Relaxed structures: Ti7C2N5

The amount of P in Ti7C2N5 was varied, by putting it in place of one N atom (site 3 of 3) in cells of 56 and 14 atoms. In each cell the atoms and the lattice relaxed.

Ti7C2N5 (R-3m), relaxed in HSE12:
{"group": "R-3m", "cell": {"a": 2.988, "c": 51.288}, "sites": [["C", "6c", 0, 0, 0.0716], ["N", "3b", 0, 0, 0.5], ["N", "6c", 0, 0, 0.2136], ["N", "6c", 0, 0, 0.3565], ["Ti", "3a", 0, 0, 0], ["Ti", "6c", 0, 0, 0.1435], ["Ti", "6c", 0, 0, 0.2855], ["Ti", "6c", 0, 0, 0.4283]]}

P substituting for N (site 3 of 3) in Ti7C2N5 (R-3m), 5% P, relaxed in r2SCAN:
{"group": "R3m", "cell": {"a": 6.065, "c": 52.031}, "sites": [["C", "3a", 0, 0, 0.4275], ["C", "3a", 0, 0, 0.5737], ["C", "9b", 0.0011, 0.5005, 0.4276], ["C", "9b", 0.1675, 0.335, 0.9059], ["N", "3a", 0, 0, 0.0003], ["N", "3a", 0, 0, 0.141], ["N", "3a", 0, 0, 0.2873], ["N", "3a", 0, 0, 0.7133], ["N", "9b", 0.0002, 0.5001, 0.0002], ["N", "9b", 0.0032, 0.5016, 0.1424], ["N", "9b", 0.1667, 0.3335, 0.1898], ["N", "9b", 0.1668, 0.3336, 0.0467], ["N", "9b", 0.1672, 0.3343, 0.6206], ["P", "3a", 0, 0, 0.857], ["Ti", "3a", 0, 0, 0.071], ["Ti", "3a", 0, 0, 0.2149], ["Ti", "3a", 0, 0, 0.3567], ["Ti", "3a", 0, 0, 0.4997], ["Ti", "3a", 0, 0, 0.6438], ["Ti", "3a", 0, 0, 0.7847], ["Ti", "3a", 0, 0, 0.9293], ["Ti", "9b", 0, 0.5, 0.3567], ["Ti", "9b", 0.0008, 0.5004, 0.6438], ["Ti", "9b", 0.0027, 0.5014, 0.9296], ["Ti", "9b", 0.0174, 0.5087, 0.2166], ["Ti", "9b", 0.1669, 0.3339, 0.4044], ["Ti", "9b", 0.1673, 0.3345, 0.1179], ["Ti", "9b", 0.1765, 0.353, 0.8311]]}

P substituting for N (site 3 of 3) in Ti7C2N5 (R-3m), 5% P, relaxed in PBEsol:
{"group": "R3m", "cell": {"a": 6.022, "c": 51.648}, "sites": [["C", "3a", 0, 0, 0.4262], ["C", "3a", 0, 0, 0.5725], ["C", "9b", 0.0014, 0.5007, 0.4275], ["C", "9b", 0.1672, 0.3344, 0.9057], ["N", "3a", 0, 0, 0.2866], ["N", "3a", 0, 0, 0.7127], ["N", "3a", 0, 0, 0.8592], ["N", "3a", 0, 0, 0.9997], ["N", "9b", 0.0002, 0.5001, 0.1434], ["N", "9b", 0.0003, 0.5001, 0.2866], ["N", "9b", 0.0009, 0.5005, 0.7128], ["N", "9b", 0.1668, 0.3335, 0.3331], ["N", "9b", 0.168, 0.3361, 0.1909], ["P", "3a", 0, 0, 0.143], ["Ti", "3a", 0, 0, 0.0706], ["Ti", "3a", 0, 0, 0.2152], ["Ti", "3a", 0, 0, 0.3562], ["Ti", "3a", 0, 0, 0.5003], ["Ti", "3a", 0, 0, 0.6433], ["Ti", "3a", 0, 0, 0.7852], ["Ti", "3a", 0, 0, 0.9291], ["Ti", "9b", 0.0005, 0.5003, 0.929], ["Ti", "9b", 0.0011, 0.5006, 0.2153], ["Ti", "9b", 0.0205, 0.5103, 0.5023], ["Ti", "9b", 0.1667, 0.3334, 0.9767], ["Ti", "9b", 0.1671, 0.3341, 0.6895], ["Ti", "9b", 0.168, 0.3361, 0.4036], ["Ti", "9b", 0.1757, 0.3514, 0.1168]]}

P substituting for N (site 3 of 3) in Ti7C2N5 (R-3m), 20% P, relaxed in r2SCAN:
14
Lattice="1.5296 2.6493 0 -1.5296 2.6493 0 0 -1.7662 18.0194" pbc="T T T"
P 0 1.766 1.253
Ti 0 3.532 3.056
C 0 0 4.188
Ti 0 1.766 5.429
N 0 3.532 6.69
Ti 0 0 7.876
N 0 1.766 9.077
Ti 0 3.532 10.277
N 0 0 11.48
Ti 0 1.766 12.753
C 0 3.532 13.937
Ti 0 0 15.172
N 0 1.766 16.433
Ti 0 3.532 17.525

P substituting for N (site 3 of 3) in Ti7C2N5 (R-3m), 20% P, relaxed in PBEsol:
14
Lattice="1.5166 2.6269 0 -1.5166 2.6269 0 0 -1.7513 17.9243" pbc="T T T"
P 0 1.751 1.251
Ti 0 3.503 3.049
C 0 0 4.176
Ti 0 1.751 5.415
N 0 3.503 6.656
Ti 0 0 7.837
N 0 1.751 9.031
Ti 0 3.503 10.223
N 0 0 11.423
Ti 0 1.751 12.675
C 0 3.503 13.859
Ti 0 0 15.09
N 0 1.751 16.331
Ti 0 3.503 17.417

P substituting for N (site 3 of 3) in Ti7C2N5 (R-3m), 20% P, relaxed in HSE06:
14
Lattice="1.5202 2.6331 0 -1.5202 2.6331 0 0 -1.7554 17.912" pbc="T T T"
P 0 1.755 1.244
Ti 0 3.511 3.032
C 0 0 4.16
Ti 0 1.755 5.389
N 0 3.511 6.647
Ti 0 0 7.831
N 0 1.755 9.023
Ti 0 3.511 10.208
N 0 0 11.416
Ti 0 1.755 12.688
C 0 3.511 13.853
Ti 0 0 15.093
N 0 1.755 16.336
Ti 0 3.511 17.418

P substituting for N (site 3 of 3) in Ti7C2N5 (R-3m), 20% P, relaxed in HSE12:
14
Lattice="1.5179 2.6291 0 -1.5179 2.6291 0 0 -1.7528 17.8712" pbc="T T T"
P 0 1.753 1.24
Ti 0 3.506 3.022
C 0 0 4.148
Ti 0 1.753 5.373
N 0 3.505 6.631
Ti 0 0 7.815
N 0 1.753 9.002
Ti 0 3.506 10.182
N 0 0 11.391
Ti 0 1.753 12.663
C 0 3.505 13.822
Ti 0 0 15.063
N 0 1.753 16.301
Ti 0 3.506 17.381
